Relaxed structures: CaCuAs

One point defect at a time was put into CaCuAs: Ca vacancy; Cu-on-As antisite (next to 3 Ca and 6 Cu); As vacancy (next to 6 Ca and 3 Cu). The perfect cell has 27 atoms. Its lattice was held, and the atoms relaxed.

CaCuAs (P31m), relaxed in r2SCAN+D4:
{"group": "P31m", "cell": {"a": 6.793, "c": 4.181}, "sites": [["As", "1a", 0, 0, 0.0001], ["As", "2b", "1/3", "2/3", 0.5], ["Ca", "3c", 0, 0.5778, 0.9999], ["Cu", "3c", 0, 0.2378, 0.5001]]}

A neutral Ca vacancy in CaCuAs (P31m), 27-atom cell, relaxed in r2SCAN:
26
Lattice="-3.4121 5.9099 -4.1953 6.8241 0 -4.1953 -3.4121 -5.9099 -4.1953" pbc="T T T"
Cu -0.872 -1.392 -10.462
Cu 1.641 0.06 -10.462
As 3.378 -5.852 -8.389
Ca 1.483 -2.568 -8.433
As 0.035 -0.06 -8.409
Ca -2.832 0.099 -8.386
Ca 1.33 2.502 -8.386
Cu 2.561 -4.436 -6.299
As 0.034 -3.933 -6.319
As 3.389 -1.996 -6.319
As -3.387 -1.949 -6.307
Cu -0.748 -1.411 -6.308
Cu 1.596 -0.058 -6.308
As -3.399 2 -6.258
As 3.381 1.958 -6.307
As -0.033 3.943 -6.258
Cu -0.843 1.459 -6.239
Ca -1.831 -3.332 -4.203
As 0.072 -0.125 -4.203
Ca 3.801 -0.08 -4.203
Ca -2.872 0.007 -4.194
Ca 1.43 2.49 -4.194
Ca -1.99 3.447 -4.164
Cu -0.784 -1.409 -2.091
Cu 1.612 -0.026 -2.091
Cu -0.772 1.338 -2.134

A neutral Ca vacancy in CaCuAs (P31m), 27-atom cell, relaxed in PBEsol:
26
Lattice="-3.3663 5.8307 -4.1668 6.7327 0 -4.1668 -3.3663 -5.8307 -4.1668" pbc="T T T"
Cu -0.852 -1.376 -10.397
Cu 1.618 0.05 -10.397
Cu -0.828 1.434 -10.418
Ca 1.464 -2.535 -8.376
As 0.032 -0.056 -8.354
As 3.332 -5.77 -8.333
Ca -2.804 0.092 -8.334
Ca 1.322 2.475 -8.334
As 0.038 -3.867 -6.267
As 3.33 -1.967 -6.267
As -3.342 -1.922 -6.265
Cu -0.756 -1.387 -6.272
Cu 1.58 -0.039 -6.272
As 3.335 1.933 -6.265
Cu -0.815 1.411 -6.2
As -3.34 1.98 -6.226
As -0.045 3.883 -6.226
Ca -1.811 -3.281 -4.168
As 0.087 -0.152 -4.168
Ca 3.747 -0.073 -4.168
Ca -2.83 0.008 -4.167
Ca 1.408 2.455 -4.167
Ca -1.96 3.395 -4.136
Cu -0.789 -1.385 -2.061
Cu 1.594 -0.009 -2.061
Cu -0.772 1.336 -2.125

A neutral Ca vacancy in CaCuAs (P31m), 27-atom cell, relaxed in r2SCAN+D4:
26
Lattice="-3.3963 5.8826 -4.1809 6.7927 0 -4.1809 -3.3963 -5.8826 -4.1809" pbc="T T T"
Cu -0.846 1.465 -10.451
Cu -0.865 -1.386 -10.43
Cu 1.633 0.056 -10.43
As 3.362 -5.824 -8.357
Ca 1.477 -2.558 -8.403
As 0.034 -0.059 -8.379
Ca -2.824 0.097 -8.359
Ca 1.328 2.494 -8.359
As 0.035 -3.911 -6.293
As 3.37 -1.986 -6.293
As -3.371 -1.94 -6.285
Cu -0.748 -1.403 -6.287
Cu 1.589 -0.054 -6.287
As 3.366 1.949 -6.285
Cu -0.836 1.448 -6.228
As -3.378 1.993 -6.24
As -0.037 3.922 -6.24
Ca -1.823 -3.314 -4.186
As 0.076 -0.132 -4.185
Ca 3.781 -0.078 -4.186
Ca -2.859 0.007 -4.18
Ca 1.423 2.479 -4.18
Ca -1.979 3.428 -4.15
Cu -0.78 -1.401 -2.083
Cu 1.604 -0.025 -2.083
Cu -0.771 1.336 -2.128

A neutral Cu-on-As antisite (next to 3 Ca and 6 Cu) in CaCuAs (P31m), 27-atom cell, relaxed in r2SCAN:
{"group": "R3m", "cell": {"a": 11.82, "c": 12.586}, "sites": [["As", "3a", 0, 0, 0.3419], ["As", "3a", 0, 0, 0.6575], ["As", "18c", 0.0009, 0.3322, 0.8335], ["Ca", "9b", 0.1925, 0.3849, 0.0014], ["Ca", "9b", 0.193, 0.386, 0.3317], ["Ca", "9b", 0.1955, 0.391, 0.6672], ["Cu", "3a", 0, 0, 0.9993], ["Cu", "9b", 0.0733, 0.1466, 0.1631], ["Cu", "9b", 0.0737, 0.1474, 0.8363], ["Cu", "9b", 0.0823, 0.1646, 0.5005]]}

A neutral Cu-on-As antisite (next to 3 Ca and 6 Cu) in CaCuAs (P31m), 27-atom cell, relaxed in PBEsol:
{"group": "R3m", "cell": {"a": 11.661, "c": 12.501}, "sites": [["As", "3a", 0, 0, 0.339], ["As", "3a", 0, 0, 0.6607], ["As", "18c", 0.0007, 0.3349, 0.5001], ["Ca", "9b", 0.1921, 0.3841, 0.0011], ["Ca", "9b", 0.1925, 0.3849, 0.3322], ["Ca", "9b", 0.1953, 0.3905, 0.667], ["Cu", "3a", 0, 0, 0.9994], ["Cu", "9b", 0.075, 0.1499, 0.164], ["Cu", "9b", 0.0753, 0.1505, 0.8352], ["Cu", "9b", 0.0813, 0.1626, 0.5005]]}

A neutral Cu-on-As antisite (next to 3 Ca and 6 Cu) in CaCuAs (P31m), 27-atom cell, relaxed in r2SCAN+D4:
{"group": "R3m", "cell": {"a": 11.765, "c": 12.543}, "sites": [["As", "3a", 0, 0, 0.3413], ["As", "3a", 0, 0, 0.6581], ["As", "18c", 0.001, 0.3323, 0.8335], ["Ca", "9b", 0.1924, 0.3847, 0.0014], ["Ca", "9b", 0.1928, 0.3856, 0.3318], ["Ca", "9b", 0.1955, 0.391, 0.6671], ["Cu", "3a", 0, 0, 0.9993], ["Cu", "9b", 0.0737, 0.1473, 0.1633], ["Cu", "9b", 0.0741, 0.1481, 0.836], ["Cu", "9b", 0.0821, 0.1642, 0.5005]]}

A neutral As vacancy (next to 6 Ca and 3 Cu) in CaCuAs (P31m), 27-atom cell, relaxed in r2SCAN:
{"group": "R3", "cell": {"a": 11.82, "c": 12.586}, "sites": [["As", "3a", 0, 0, 0.1734], ["As", "3a", 0, 0, 0.8284], ["As", "9b", 0.0008, 0.667, 0.3339], ["As", "9b", 0.0024, 0.3287, 0.8332], ["Ca", "9b", 0.19, 0.0494, 0.656], ["Ca", "9b", 0.191, 0.0523, 0.0022], ["Ca", "9b", 0.1915, 0.4739, 0.0081], ["Cu", "9b", 0.0571, 0.583, 0.1658], ["Cu", "9b", 0.0777, 0.8235, 0.1696], ["Cu", "9b", 0.0821, 0.8319, 0.8307]]}

A neutral As vacancy (next to 6 Ca and 3 Cu) in CaCuAs (P31m), 27-atom cell, relaxed in PBEsol:
{"group": "R3", "cell": {"a": 11.661, "c": 12.501}, "sites": [["As", "3a", 0, 0, 0.1732], ["As", "3a", 0, 0, 0.8286], ["As", "9b", 0.0007, 0.6669, 0.3336], ["As", "9b", 0.0027, 0.3291, 0.8332], ["Ca", "9b", 0.1895, 0.0486, 0.6561], ["Ca", "9b", 0.1904, 0.0513, 0.0021], ["Ca", "9b", 0.1916, 0.4746, 0.0082], ["Cu", "9b", 0.0564, 0.5807, 0.1657], ["Cu", "9b", 0.078, 0.8246, 0.1694], ["Cu", "9b", 0.0823, 0.8315, 0.831]]}

A neutral As vacancy (next to 6 Ca and 3 Cu) in CaCuAs (P31m), 27-atom cell, relaxed in r2SCAN+D4:
{"group": "R3", "cell": {"a": 11.765, "c": 12.543}, "sites": [["As", "3a", 0, 0, 0.1617], ["As", "3a", 0, 0, 0.5066], ["As", "9b", 0.0008, 0.6671, 0.6671], ["As", "9b", 0.0025, 0.3289, 0.1666], ["Ca", "9b", 0.1895, 0.0489, 0.9892], ["Ca", "9b", 0.1908, 0.0519, 0.3354], ["Ca", "9b", 0.1916, 0.4745, 0.3417], ["Cu", "9b", 0.0579, 0.5827, 0.499], ["Cu", "9b", 0.0782, 0.824, 0.5028], ["Cu", "9b", 0.082, 0.8315, 0.1643]]}
